Relaxed structures: Mn3Ga2Al

One point defect at a time was put into Mn3Ga2Al: Mn vacancy (next to 4 Al, 4 Ga and 4 Mn); Mn vacancy (next to 2 Al, 6 Ga and 4 Mn). The perfect cell has 36 atoms. Its lattice was held, and the atoms relaxed.

Mn3Ga2Al (Cmmm), spin-polarized, relaxed in PBEsol:
{"group": "Cmmm", "cell": {"a": 3.796, "b": 11.4, "c": 3.533}, "sites": [["Al", "2c", 0, 0.5, 0.5], ["Ga", "4j", 0, 0.165, 0.5], ["Mn", "2a", 0, 0, 0], ["Mn", "4i", 0, 0.3325, 0]]}

A neutral Mn vacancy (next to 4 Al, 4 Ga and 4 Mn) in Mn3Ga2Al (Cmmm), 36-atom cell, spin-polarized, relaxed in r2SCAN:
{"group": "C2/m", "cell": {"a": 11.395, "b": 11.407, "c": 8.369, "beta": 116.99}, "sites": [["Al", "4i", 0.0818, 0, 0.7479], ["Al", "4i", 0.0831, 0.5, 0.2489], ["Al", "4i", 0.2493, 0, 0.2508], ["Ga", "8j", 0.0831, 0.3355, 0.7496], ["Ga", "8j", 0.0837, 0.1659, 0.2515], ["Ga", "8j", 0.2496, 0.1648, 0.7486], ["Mn", "2d", 0, 0.5, 0.5], ["Mn", "4g", 0, 0.3328, 0], ["Mn", "4h", 0, 0.167, 0.5], ["Mn", "4i", 0.167, 0, 0.5005], ["Mn", "4i", 0.17, 0.5, 0.001], ["Mn", "8j", 0.1616, 0.1641, 0.9996], ["Mn", "8j", 0.1674, 0.3342, 0.5014]]}

A neutral Mn vacancy (next to 4 Al, 4 Ga and 4 Mn) in Mn3Ga2Al (Cmmm), 36-atom cell, spin-polarized, relaxed in PBEsol:
{"group": "C2/m", "cell": {"a": 11.387, "b": 11.4, "c": 8.02, "beta": 118.24}, "sites": [["Al", "4i", 0.0837, 0.5, 0.2504], ["Al", "4i", 0.084, 0, 0.7584], ["Al", "4i", 0.2441, 0, 0.2407], ["Ga", "8j", 0.0808, 0.1651, 0.2452], ["Ga", "8j", 0.0814, 0.3358, 0.7483], ["Ga", "8j", 0.2497, 0.1635, 0.7478], ["Mn", "2d", 0, 0.5, 0.5], ["Mn", "4g", 0, 0.3324, 0], ["Mn", "4h", 0, 0.1663, 0.5], ["Mn", "4i", 0.165, 0, 0.4974], ["Mn", "4i", 0.1679, 0.5, 0.0002], ["Mn", "8j", 0.1688, 0.1714, 0.0017], ["Mn", "8j", 0.1696, 0.3342, 0.5061]]}

A neutral Mn vacancy (next to 2 Al, 6 Ga and 4 Mn) in Mn3Ga2Al (Cmmm), 36-atom cell, spin-polarized, relaxed in r2SCAN:
35
Lattice="-3.7985 0 7.4571 5.6977 -5.7036 0 5.6977 5.7036 0" pbc="T T T"
Mn 7.597 0.024 0
Mn 1.899 1.876 0
Mn 5.751 1.962 0.003
Mn 3.808 3.803 0.005
Mn 5.719 5.661 0.003
Ga 5.698 -3.817 1.865
Ga 3.803 -1.887 1.874
Ga 7.596 -1.886 1.859
Al 1.899 -0.009 1.865
Al 5.709 -0.003 1.873
Al 9.485 -0.004 1.879
Ga 3.797 1.889 1.87
Ga 7.598 1.893 1.882
Ga 5.693 3.818 1.883
Mn 3.799 -3.802 3.728
Mn 1.91 -1.902 3.725
Mn 5.698 -1.903 3.729
Mn 0 -0.004 3.729
Mn 3.799 -0.006 3.713
Mn 7.596 -0.006 3.744
Mn 1.899 1.902 3.729
Mn 5.698 1.903 3.729
Mn 3.788 3.802 3.732
Ga 1.901 -3.815 5.587
Ga 0.004 -1.886 5.574
Ga 3.799 -1.886 5.598
Al -1.899 -0.009 5.592
Al 1.911 -0.004 5.579
Al 5.686 -0.003 5.584
Ga 0 1.887 5.592
Ga 3.797 1.893 5.575
Ga 1.895 3.817 5.583
Mn -0.053 -3.742 7.454
Mn 1.889 -1.9 7.453
Mn -0.021 -0.043 7.454

A neutral Mn vacancy (next to 2 Al, 6 Ga and 4 Mn) in Mn3Ga2Al (Cmmm), 36-atom cell, spin-polarized, relaxed in PBEsol:
35
Lattice="-3.7955 0 7.0653 5.6933 -5.7002 0 5.6933 5.7002 0" pbc="T T T"
Mn 3.809 -3.806 0.007
Mn 5.687 -1.909 0.001
Mn 3.835 0.023 0.01
Mn 7.591 0.016 0
Mn 1.898 1.896 0
Ga 3.782 -1.885 1.723
Al 1.89 -0.015 1.718
Ga 7.586 1.898 1.742
Ga 5.702 3.817 1.732
Ga 5.705 -3.818 1.775
Ga 7.592 -1.881 1.767
Al 5.712 0 1.779
Al 9.478 -0.009 1.777
Ga 3.789 1.893 1.777
Mn 3.791 -3.785 3.507
Mn 1.904 -1.908 3.513
Mn 5.693 -1.911 3.533
Mn 0 -0.019 3.533
Mn 3.785 -0.015 3.494
Mn 5.693 1.925 3.533
Mn 7.601 -0.015 3.571
Mn 1.902 1.915 3.558
Mn 3.789 3.792 3.553
Ga 1.904 -3.807 5.288
Ga -0.008 -1.883 5.333
Ga 3.794 -1.881 5.298
Al -1.89 -0.015 5.348
Al 1.908 -0.009 5.289
Al 5.675 0 5.286
Ga -0.012 1.882 5.291
Ga 3.801 1.898 5.323
Ga 1.912 3.815 5.342
Mn 7.551 0.023 7.055
Mn 1.884 1.894 7.059
Mn 0.006 3.791 7.064
